Relaxed structures: Co2Ni2Cu3

In Co2Ni2Cu3, a fraction x of the Cu atoms was replaced by Ru. Every composition used one cell of 14 atoms with 6 of these sites, and the atoms and the lattice relaxed.

Co2Ni2Cu3 (Cm), spin-polarized, relaxed in PBEsol:
{"group": "Cm", "cell": {"a": 4.282, "b": 2.471, "c": 14.308, "beta": 95.71}, "sites": [["Co", "2a", 0.2867, 0, 0.8604], ["Co", "2a", 0.4985, 0.5, 0.9948], ["Cu", "2a", 0.0712, 0.5, 0.7137], ["Cu", "2a", 0.214, 0.5, 0.1416], ["Cu", "2a", 0.4293, 0, 0.288], ["Ni", "2a", 0.1437, 0, 0.4313], ["Ni", "2a", 0.3566, 0.5, 0.5703]]}

Co2Ni2Cu3 (Cm), spin-polarized, relaxed in r2SCAN:
{"group": "Cm", "cell": {"a": 4.306, "b": 2.484, "c": 14.414, "beta": 95.67}, "sites": [["Co", "2a", 0.2866, 0, 0.8598], ["Co", "2a", 0.4982, 0.5, 0.9955], ["Cu", "2a", 0.0711, 0.5, 0.7128], ["Cu", "2a", 0.214, 0.5, 0.1425], ["Cu", "2a", 0.4295, 0, 0.2884], ["Ni", "2a", 0.1441, 0, 0.4319], ["Ni", "2a", 0.3565, 0.5, 0.5692]]}

Co4Ni4Cu5Ru (Pm), spin-polarized, relaxed in r2SCAN (doubtful):
{"group": "Pm", "cell": {"a": 4.372, "b": 2.484, "c": 14.509, "beta": 95.43}, "sites": [["Co", "1a", 0.0008, 0, 0.9935], ["Co", "1a", 0.2896, 0, 0.8565], ["Co", "1b", 0.4963, 0.5, 0.993], ["Co", "1b", 0.7882, 0.5, 0.8581], ["Cu", "1a", 0.4266, 0, 0.2921], ["Cu", "1a", 0.5712, 0, 0.7119], ["Cu", "1b", 0.0708, 0.5, 0.7118], ["Cu", "1b", 0.2149, 0.5, 0.1441], ["Cu", "1b", 0.9281, 0.5, 0.2922], ["Ni", "1a", 0.1439, 0, 0.4335], ["Ni", "1a", 0.8568, 0, 0.5699], ["Ni", "1b", 0.3561, 0.5, 0.5693], ["Ni", "1b", 0.6434, 0.5, 0.4348], ["Ru", "1a", 0.7131, 0, 0.1394]]}

Co4Ni4CuRu5 (Pm), spin-polarized, relaxed in r2SCAN (doubtful):
{"group": "Pm", "cell": {"a": 4.472, "b": 2.598, "c": 14.628, "beta": 95.93}, "sites": [["Co", "1a", 0.2865, 0, 0.8589], ["Co", "1a", 0.9981, 0, 0.9959], ["Co", "1b", 0.4905, 0.5, 0.995], ["Co", "1b", 0.7872, 0.5, 0.8603], ["Cu", "1b", 0.213, 0.5, 0.1386], ["Ni", "1a", 0.1459, 0, 0.4345], ["Ni", "1a", 0.8557, 0, 0.5687], ["Ni", "1b", 0.3565, 0.5, 0.5691], ["Ni", "1b", 0.6478, 0.5, 0.4324], ["Ru", "1a", 0.4321, 0, 0.2927], ["Ru", "1a", 0.5716, 0, 0.714], ["Ru", "1a", 0.7121, 0, 0.14], ["Ru", "1b", 0.071, 0.5, 0.7133], ["Ru", "1b", 0.9321, 0.5, 0.2868]]}

Co2Ni2Ru3 (Cm), spin-polarized, relaxed in PBEsol:
{"group": "Cm", "cell": {"a": 4.478, "b": 2.586, "c": 14.43, "beta": 95.95}, "sites": [["Co", "2a", 0.0025, 0, 0.0072], ["Co", "2a", 0.2139, 0.5, 0.1416], ["Ni", "2a", 0.1429, 0, 0.4286], ["Ni", "2a", 0.355, 0.5, 0.5657], ["Ru", "2a", 0.0704, 0.5, 0.7109], ["Ru", "2a", 0.287, 0, 0.861], ["Ru", "2a", 0.4284, 0, 0.2849]]}

Co2Ni2Ru3 (Cm), spin-polarized, relaxed in r2SCAN (doubtful):
{"group": "Cm", "cell": {"a": 4.52, "b": 2.61, "c": 14.622, "beta": 95.91}, "sites": [["Co", "2a", 0.0019, 0, 0.0059], ["Co", "2a", 0.2137, 0.5, 0.1415], ["Ni", "2a", 0.1437, 0, 0.4309], ["Ni", "2a", 0.3553, 0.5, 0.5657], ["Ru", "2a", 0.0703, 0.5, 0.7106], ["Ru", "2a", 0.2864, 0, 0.8585], ["Ru", "2a", 0.4287, 0, 0.2869]]}
